Relaxed structures: Cs2LiInCl6

In Cs2LiInCl6, a fraction x of the Cs atoms was replaced by Rb. Every composition used one cell of 20 atoms with 4 of these sites, and the atoms and the lattice relaxed.

Cs2LiInCl6 (R-3m), relaxed in vdW-DF (SIESTA):
{"group": "R-3m", "cell": {"a": 7.53, "c": 37.473}, "sites": [["Cl", "18h", 0.0064, 0.5032, 0.7069], ["Cl", "18h", 0.0152, 0.5076, 0.1246], ["Cs", "6c", 0, 0, 0.1256], ["Cs", "6c", 0, 0, 0.2911], ["In", "3a", 0, 0, 0], ["In", "3b", 0, 0, 0.5], ["Li", "6c", 0, 0, 0.4128]]}

Cs3RbLi2In2Cl12 (R3m), relaxed in PBEsol (VASP):
{"group": "R3m", "cell": {"a": 7.223, "c": 35.958}, "sites": [["Cl", "9b", 0.0049, 0.5024, 0.7069], ["Cl", "9b", 0.0117, 0.5059, 0.1249], ["Cl", "9b", 0.17, 0.3401, 0.6256], ["Cl", "9b", 0.1728, 0.3456, 0.2089], ["Cs", "3a", 0, 0, 0.1258], ["Cs", "3a", 0, 0, 0.2907], ["Cs", "3a", 0, 0, 0.7089], ["In", "3a", 0, 0, 0.5002], ["In", "3a", 0, 0, 0.9998], ["Li", "3a", 0, 0, 0.4132], ["Li", "3a", 0, 0, 0.5871], ["Rb", "3a", 0, 0, 0.8755]]}

Cs3RbLi2In2Cl12 (R3m), relaxed in vdW-DF (SIESTA):
{"group": "R3m", "cell": {"a": 7.493, "c": 37.364}, "sites": [["Cl", "9b", 0.0077, 0.5039, 0.7078], ["Cl", "9b", 0.0134, 0.5067, 0.1244], ["Cl", "9b", 0.1694, 0.3388, 0.6265], ["Cl", "9b", 0.173, 0.346, 0.2082], ["Cs", "3a", 0, 0, 0.2912], ["Cs", "3a", 0, 0, 0.7092], ["Cs", "3a", 0, 0, 0.8743], ["In", "3a", 0, 0, 0.0002], ["In", "3a", 0, 0, 0.4997], ["Li", "3a", 0, 0, 0.4128], ["Li", "3a", 0, 0, 0.5869], ["Rb", "3a", 0, 0, 0.125]]}

CsRbLiInCl6 (R3m), relaxed in PBEsol (VASP):
{"group": "R3m", "cell": {"a": 7.187, "c": 35.933}, "sites": [["Cl", "9b", 0.0039, 0.502, 0.707], ["Cl", "9b", 0.0113, 0.5056, 0.1244], ["Cl", "9b", 0.1686, 0.3371, 0.6261], ["Cl", "9b", 0.1715, 0.343, 0.2086], ["Cs", "3a", 0, 0, 0.7091], ["Cs", "3a", 0, 0, 0.8744], ["In", "3a", 0, 0, 0.5001], ["In", "3a", 0, 0, 0.9998], ["Li", "3a", 0, 0, 0.4132], ["Li", "3a", 0, 0, 0.5867], ["Rb", "3a", 0, 0, 0.1252], ["Rb", "3a", 0, 0, 0.2932]]}

CsRbLiInCl6 (R3m), relaxed in vdW-DF (SIESTA):
{"group": "R3m", "cell": {"a": 7.45, "c": 37.311}, "sites": [["Cl", "9b", 0.0045, 0.5022, 0.707], ["Cl", "9b", 0.0125, 0.5063, 0.1245], ["Cl", "9b", 0.1689, 0.3379, 0.6262], ["Cl", "9b", 0.1719, 0.3437, 0.2086], ["Cs", "3a", 0, 0, 0.7091], ["Cs", "3a", 0, 0, 0.8744], ["In", "3a", 0, 0, 0.5001], ["In", "3a", 0, 0, 0.9999], ["Li", "3a", 0, 0, 0.4132], ["Li", "3a", 0, 0, 0.5869], ["Rb", "3a", 0, 0, 0.1251], ["Rb", "3a", 0, 0, 0.2926]]}

CsRb3Li2In2Cl12 (R3m), relaxed in PBEsol (VASP):
{"group": "R3m", "cell": {"a": 7.15, "c": 35.889}, "sites": [["Cl", "9b", 0.0011, 0.5005, 0.7066], ["Cl", "9b", 0.0087, 0.5043, 0.1248], ["Cl", "9b", 0.1682, 0.3364, 0.626], ["Cl", "9b", 0.1712, 0.3425, 0.2091], ["Cs", "3a", 0, 0, 0.1255], ["In", "3a", 0, 0, 0.5002], ["In", "3a", 0, 0, 0.9999], ["Li", "3a", 0, 0, 0.4137], ["Li", "3a", 0, 0, 0.5866], ["Rb", "3a", 0, 0, 0.2926], ["Rb", "3a", 0, 0, 0.7066], ["Rb", "3a", 0, 0, 0.8752]]}

CsRb3Li2In2Cl12 (R3m), relaxed in vdW-DF (SIESTA):
{"group": "R3m", "cell": {"a": 7.408, "c": 37.22}, "sites": [["Cl", "9b", 0.0013, 0.5007, 0.7064], ["Cl", "9b", 0.0096, 0.5048, 0.1249], ["Cl", "9b", 0.1685, 0.3371, 0.626], ["Cl", "9b", 0.1717, 0.3434, 0.2092], ["Cs", "3a", 0, 0, 0.1254], ["In", "3a", 0, 0, 0.5004], ["In", "3a", 0, 0, 0.9998], ["Li", "3a", 0, 0, 0.4136], ["Li", "3a", 0, 0, 0.587], ["Rb", "3a", 0, 0, 0.2919], ["Rb", "3a", 0, 0, 0.7072], ["Rb", "3a", 0, 0, 0.8753]]}

Rb2LiInCl6 (R-3m), relaxed in PBEsol (VASP):
{"group": "R-3m", "cell": {"a": 7.112, "c": 35.816}, "sites": [["Cl", "18h", 0.002, 0.501, 0.7073], ["Cl", "18h", 0.0067, 0.5033, 0.1247], ["In", "3a", 0, 0, 0], ["In", "3b", 0, 0, 0.5], ["Li", "6c", 0, 0, 0.4137], ["Rb", "6c", 0, 0, 0.1253], ["Rb", "6c", 0, 0, 0.2927]]}

Rb2LiInCl6 (R-3m), relaxed in vdW-DF (SIESTA):
{"group": "R-3m", "cell": {"a": 7.366, "c": 37.08}, "sites": [["Cl", "18h", 0.0027, 0.5013, 0.7073], ["Cl", "18h", 0.0074, 0.5037, 0.1246], ["In", "3a", 0, 0, 0], ["In", "3b", 0, 0, 0.5], ["Li", "6c", 0, 0, 0.4132], ["Rb", "6c", 0, 0, 0.1252], ["Rb", "6c", 0, 0, 0.292]]}
